Computed properties of AgTiS2 (R3m)

AgTiS2 was built from LiZrS2 (R3m) by replacing Li by Ag, then replacing Zr by Ti.

Method
Structure relaxed by PBE in the program Quantum ESPRESSO. Relaxed separately: the machine-learned potential SevenNet-l3i5, r2SCAN (our DFT code) and revPBE (VASP).

Computing times, on virtual CPUs of a shared Intel Xeon (Granite Rapids) server
Method | k-points | One run
PBE (Quantum ESPRESSO) | 11×11×11 | 94 s on 8 CPUs
revPBE (VASP) | 11×11×11 | not given
r2SCAN (our DFT code) | 11×11×11 | not given
SevenNet-l3i5 | n/a | under 1 s on 1 CPU
One run is the wall time to compute the 4-atom cell from scratch, at fixed geometry with those k-points, plus any analysis of its bands, orbitals and charges, which differs between methods.

A machine-learned potential finds that this structure, once disturbed, distorts and gains at least 80 meV per atom. The density of states is a broadened average over interpolated bands, and can be 20% or more from the value at the Fermi level itself. The formation energy's elemental references include the S8 molecule. The Fermi velocity is from interpolated bands, which at times puts it 10 to 20% too low.

Structure
Trigonal, R3m (No. 160, hexagonal axes), with a = 3.433 Å, c = 20.907 Å
Ag 3a (0, 0, 0.1618)
S 3a (0, 0, 0.4028), 3a (0, 0, 0.5957)
Ti 3a (0, 0, 0.9997)

Properties
Formation energy (eV/atom): PBE gives −0.841, SevenNet-l3i5 gives −0.853, r2SCAN gives −1.018, revPBE gives −0.756
Volume per atom (Å³): PBE gives 17.78, SevenNet-l3i5 gives 17.61, r2SCAN gives 17.64, revPBE gives 18.30
Density of states at E_F (states/eV per atom): PBE gives 0.56, r2SCAN gives 0.58, revPBE gives 0.59
Mean Fermi velocity (10⁵ m/s): PBE gives 3.4, r2SCAN gives 3.2, revPBE gives 3.3

It has no band gap in PBE, and the states at the Fermi level are mainly Ti d.

Stability
At 0 K, SevenNet-l3i5 finds it unstable against strain.